Trigonal Nb2W2Mo from first principles

Nb2W2Mo was built from Ta2W2Mo (R-3m; itself made from Ta by substitution) by replacing Ta by Nb.

We optimised the atoms and lattice with plane-wave PBEsol, keeping the symmetry. For comparison we relaxed it with the machine-learned potential PET-OMAD-S.

Computing times, on virtual CPUs of a shared Intel Xeon (Granite Rapids) server
Method | k-points | One run
PBEsol | 10×10×10 | 44 s on 1 CPU
r2SCAN | 10×10×10 | 85 s on 1 CPU
PET-OMAD-S | n/a | under 1 s on 1 CPU
One run is the wall time to compute the 5-atom cell from scratch, at fixed geometry with those k-points, plus any analysis of its bands, orbitals and charges, which differs between methods.

The plasma energy is the unscreened one, from the bands' slopes on the Fermi surface, which was sampled on a fine grid of its own, and not on the k-mesh. It is not the plasmon's energy, which is shifted by transitions between bands. Among metals that have been measured, Drude fits to optical data mostly come within 10% of such values for simple and noble metals. They are up to about 40% lower for transition metals and their compounds, and lower still for strongly correlated ones. The mean over directions is a root mean square. Spin-orbit coupling can matter with W: in tests on metals with 5d elements, it lowered the plasma energy by 5% typically and 17% at most. The resistivity is only the part that phonons cause in a perfect, ordered crystal, by the Boltzmann equation with harmonic phonons and no thermal expansion. In tests, half of 39 compounds measured 1.2 to 2 times PBEsol's, in part from their defects. A third measured more, carbides often several times as much, and a few somewhat less. Spin-orbit coupling is left out, and can matter with W: in tests with Ta, W, Re, Ir and Pt, leaving it out put the resistivity 4 to 36% low. The mean over directions is the inverse of the mean conductivity, and is near a polycrystal's value.

The crystal is trigonal (R-3m). Its primitive cell in POSCAR format:
Nb2W2Mo
1.0
2.258 1.3037 4.5889
-2.258 1.3037 4.5889
0 -2.6073 4.5889
Mo Nb W
1 2 2
Direct
0 0 0
0.2002 0.2002 0.2002
0.7998 0.7998 0.7998
0.6 0.6 0.6
0.4 0.4 0.4

Method | Formation energy (eV/atom) | Volume per atom (Å³) | Resistivity from phonons at 300 K (mean over directions), in μΩ cm | Drude plasma energy (mean over directions), in eV
PBEsol | −0.072 | 16.21 | 4.53 | 7.64
PET-OMAD-S | −0.044 | 16.25 | n/a | n/a

It has no band gap in PBEsol, and the states at the Fermi level are mainly Nb d and W d.

At 0 K, PBEsol finds no imaginary vibration in a supercell of 135 atoms.